Relaxed structures: MgLaNi2P2

In MgLaNi2P2, every La atom was replaced by Ce, Nd or Lu. Each began in the structure of MgLaNi2P2, and the atoms and the lattice relaxed within its symmetry.

MgLaNi2P2 (P-3m1), relaxed in PBEsol (our DFT code):
{"group": "P-3m1", "cell": {"a": 3.962, "c": 6.878}, "sites": [["La", "1a", 0, 0, 0], ["Mg", "1b", 0, 0, 0.5], ["Ni", "2d", "1/3", "2/3", 0.3289], ["P", "2d", "1/3", "2/3", 0.7149]]}

MgLaNi2P2 (P-3m1), relaxed in PBEsol+U (VASP):
{"group": "P-3m1", "cell": {"a": 3.964, "c": 6.871}, "sites": [["La", "1a", 0, 0, 0], ["Mg", "1b", 0, 0, 0.5], ["Ni", "2d", "1/3", "2/3", 0.3293], ["P", "2d", "1/3", "2/3", 0.715]]}

MgLaNi2P2 (P-3m1), relaxed in OFR2 (VASP):
{"group": "P-3m1", "cell": {"a": 3.952, "c": 6.994}, "sites": [["La", "1a", 0, 0, 0], ["Mg", "1b", 0, 0, 0.5], ["Ni", "2d", "1/3", "2/3", 0.3225], ["P", "2d", "1/3", "2/3", 0.7168]]}

MgLaNi2P2 (P-3m1), relaxed in HSE06 (our DFT code):
{"group": "P-3m1", "cell": {"a": 4.007, "c": 6.828}, "sites": [["La", "1a", 0, 0, 0], ["Mg", "1b", 0, 0, 0.5], ["Ni", "2d", "1/3", "2/3", 0.3342], ["P", "2d", "1/3", "2/3", 0.7114]]}

MgLaNi2P2 (P-3m1), relaxed in HSE12s (our DFT code):
{"group": "P-3m1", "cell": {"a": 4.008, "c": 6.807}, "sites": [["La", "1a", 0, 0, 0], ["Mg", "1b", 0, 0, 0.5], ["Ni", "2d", "1/3", "2/3", 0.337], ["P", "2d", "1/3", "2/3", 0.71]]}

MgCeNi2P2 (P-3m1), relaxed in PBEsol+U (VASP):
{"group": "P-3m1", "cell": {"a": 3.906, "c": 6.849}, "sites": [["Ce", "1a", 0, 0, 0], ["Mg", "1b", 0, 0, 0.5], ["Ni", "2d", "1/3", "2/3", 0.2983], ["P", "2d", "1/3", "2/3", 0.7354]]}

MgCeNi2P2 (P-3m1), relaxed in OFR2 (VASP):
{"group": "P-3m1", "cell": {"a": 3.896, "c": 6.976}, "sites": [["Ce", "1a", 0, 0, 0], ["Mg", "1b", 0, 0, 0.5], ["Ni", "2d", "1/3", "2/3", 0.2916], ["P", "2d", "1/3", "2/3", 0.7349]]}

MgCeNi2P2 (P-3m1), relaxed in HSE06 (our DFT code):
{"group": "P-3m1", "cell": {"a": 3.922, "c": 6.823}, "sites": [["Ce", "1a", 0, 0, 0], ["Mg", "1b", 0, 0, 0.5], ["Ni", "2d", "1/3", "2/3", 0.2972], ["P", "2d", "1/3", "2/3", 0.7402]]}

MgCeNi2P2 (P-3m1), relaxed in HSE12s (our DFT code):
{"group": "P-3m1", "cell": {"a": 3.91, "c": 6.81}, "sites": [["Ce", "1a", 0, 0, 0], ["Mg", "1b", 0, 0, 0.5], ["Ni", "2d", "1/3", "2/3", 0.2954], ["P", "2d", "1/3", "2/3", 0.7417]]}

MgNdNi2P2 (P-3m1), spin-polarized, relaxed in PBEsol+U (VASP):
{"group": "P-3m1", "cell": {"a": 3.935, "c": 6.776}, "sites": [["Mg", "1b", 0, 0, 0.5], ["Nd", "1a", 0, 0, 0], ["Ni", "2d", "1/3", "2/3", 0.3223], ["P", "2d", "1/3", "2/3", 0.7218]]}

MgNdNi2P2 (P-3m1), spin-polarized, relaxed in r2SCAN (our DFT code) (doubtful: it relaxed to a cell whose proportions differ from the given one's by over 8%):
{"group": "P-3m1", "cell": {"a": 3.869, "c": 7.439}, "sites": [["Mg", "1b", 0, 0, 0.5], ["Nd", "1a", 0, 0, 0], ["Ni", "2d", "1/3", "2/3", 0.2861], ["P", "2d", "1/3", "2/3", 0.7336]]}

MgNdNi2P2 (P-3m1), spin-polarized, relaxed in HSE06 (our DFT code):
{"group": "P-3m1", "cell": {"a": 3.963, "c": 6.762}, "sites": [["Mg", "1b", 0, 0, 0.5], ["Nd", "1a", 0, 0, 0], ["Ni", "2d", "1/3", "2/3", 0.3264], ["P", "2d", "1/3", "2/3", 0.7208]]}

MgNdNi2P2 (P-3m1), spin-polarized, relaxed in HSE12s (our DFT code):
{"group": "P-3m1", "cell": {"a": 3.885, "c": 7.224}, "sites": [["Mg", "1b", 0, 0, 0.5], ["Nd", "1a", 0, 0, 0], ["Ni", "2d", "1/3", "2/3", 0.2976], ["P", "2d", "1/3", "2/3", 0.7326]]}

MgLuNi2P2 (P-3m1), relaxed in PBEsol (our DFT code):
{"group": "P-3m1", "cell": {"a": 3.783, "c": 7.228}, "sites": [["Lu", "1a", 0, 0, 0], ["Mg", "1b", 0, 0, 0.5], ["Ni", "2d", "1/3", "2/3", 0.267], ["P", "2d", "1/3", "2/3", 0.75]]}

MgLuNi2P2 (P-3m1), relaxed in PBEsol+U (VASP):
{"group": "P-3m1", "cell": {"a": 3.787, "c": 7.208}, "sites": [["Lu", "1a", 0, 0, 0], ["Mg", "1b", 0, 0, 0.5], ["Ni", "2d", "1/3", "2/3", 0.2684], ["P", "2d", "1/3", "2/3", 0.7494]]}

MgLuNi2P2 (P-3m1), relaxed in OFR2 (VASP):
{"group": "P-3m1", "cell": {"a": 3.782, "c": 7.272}, "sites": [["Lu", "1a", 0, 0, 0], ["Mg", "1b", 0, 0, 0.5], ["Ni", "2d", "1/3", "2/3", 0.2656], ["P", "2d", "1/3", "2/3", 0.7481]]}

MgLuNi2P2 (P-3m1), relaxed in HSE06 (our DFT code):
{"group": "P-3m1", "cell": {"a": 3.812, "c": 7.218}, "sites": [["Lu", "1a", 0, 0, 0], ["Mg", "1b", 0, 0, 0.5], ["Ni", "2d", "1/3", "2/3", 0.2715], ["P", "2d", "1/3", "2/3", 0.748]]}

MgLuNi2P2 (P-3m1), relaxed in HSE12s (our DFT code):
{"group": "P-3m1", "cell": {"a": 3.812, "c": 7.173}, "sites": [["Lu", "1a", 0, 0, 0], ["Mg", "1b", 0, 0, 0.5], ["Ni", "2d", "1/3", "2/3", 0.2731], ["P", "2d", "1/3", "2/3", 0.7473]]}

MgLuNi2P2 (P-3m1), held on the lattice of MgLaNi2P2, relaxed in PBEsol (our DFT code):
{"group": "P-3m1", "cell": {"a": 3.962, "c": 6.877}, "sites": [["Lu", "1a", 0, 0, 0], ["Mg", "1b", 0, 0, 0.5], ["Ni", "2d", "1/3", "2/3", 0.2756], ["P", "2d", "1/3", "2/3", 0.7473]]}

MgLuNi2P2 (P-3m1), held on the lattice of MgLaNi2P2, relaxed in PBEsol+U (VASP):
{"group": "P-3m1", "cell": {"a": 3.964, "c": 6.871}, "sites": [["Lu", "1a", 0, 0, 0], ["Mg", "1b", 0, 0, 0.5], ["Ni", "2d", "1/3", "2/3", 0.2773], ["P", "2d", "1/3", "2/3", 0.7466]]}

MgLuNi2P2 (P-3m1), held on the lattice of MgLaNi2P2, relaxed in OFR2 (VASP):
{"group": "P-3m1", "cell": {"a": 3.952, "c": 6.995}, "sites": [["Lu", "1a", 0, 0, 0], ["Mg", "1b", 0, 0, 0.5], ["Ni", "2d", "1/3", "2/3", 0.2709], ["P", "2d", "1/3", "2/3", 0.7468]]}

MgLuNi2P2 (P-3m1), held on the lattice of MgLaNi2P2, relaxed in HSE06 (our DFT code):
{"group": "P-3m1", "cell": {"a": 4.007, "c": 6.827}, "sites": [["Lu", "1a", 0, 0, 0], ["Mg", "1b", 0, 0, 0.5], ["Ni", "2d", "1/3", "2/3", 0.2836], ["P", "2d", "1/3", "2/3", 0.7442]]}

MgLuNi2P2 (P-3m1), held on the lattice of MgLaNi2P2, relaxed in HSE12s (our DFT code):
{"group": "P-3m1", "cell": {"a": 4.008, "c": 6.807}, "sites": [["Lu", "1a", 0, 0, 0], ["Mg", "1b", 0, 0, 0.5], ["Ni", "2d", "1/3", "2/3", 0.2843], ["P", "2d", "1/3", "2/3", 0.7442]]}
